W2PtSi5 (P4/mmm)

This crystal was modelled from W2PtAl5 (P4/mmm; itself made from W2CuAl5 by substitution) by replacing Al by Si.

Quantum ESPRESSO relaxed the cell in PBEsol, with GBRV 1.5 ultrasoft PBEsol pseudopotentials, cutoffs of 50 Ry for the orbitals and 400 Ry for the density, and Gaussian smearing of 0.1 eV. A copy was also relaxed with the machine-learned potential PET-OMat-S.

Computing times, on virtual CPUs of a shared server
Method | k-points | One run
PBEsol (Quantum ESPRESSO) | 9×9×4 | 1.8 min on 4 CPUs
PET-OMat-S | n/a | under 1 s on 1 CPU
One run is the wall time to compute the 8-atom cell from scratch, at fixed geometry with those k-points, plus any analysis of its bands, orbitals and charges, which differs between methods.

A machine-learned potential finds that this structure, once disturbed, distorts and gains at least 270 meV per atom. The density of states is a broadened average over interpolated bands, and can be 20% or more from the value at the Fermi level itself.

data_W2PtSi5
_symmetry_space_group_name_H-M 'P4/mmm'
_symmetry_Int_Tables_number 123
_cell_length_a 3.921
_cell_length_b 3.921
_cell_length_c 7.275
_cell_angle_alpha 90
_cell_angle_beta 90
_cell_angle_gamma 90
loop_
_atom_site_label
_atom_site_fract_x
_atom_site_fract_y
_atom_site_fract_z
Si1 0 0.5 0.2602
Si2 0.5 0.5 0
W1 0 0 0
W2 0.5 0.5 0.5
Pt1 0 0 0.5

Property | PBEsol | PET-OMat-S
Formation energy (eV/atom) | 0.150 | 0.229
Volume per atom (Å³) | 13.98 | 14.31
Density of states at E_F (states/eV per atom) | 0.71 | n/a

It has no band gap in PBEsol, and the states at the Fermi level are mainly W d.

At 0 K, PET-OMat-S finds it unstable against strain. In PBEsol it is unstable against its elements.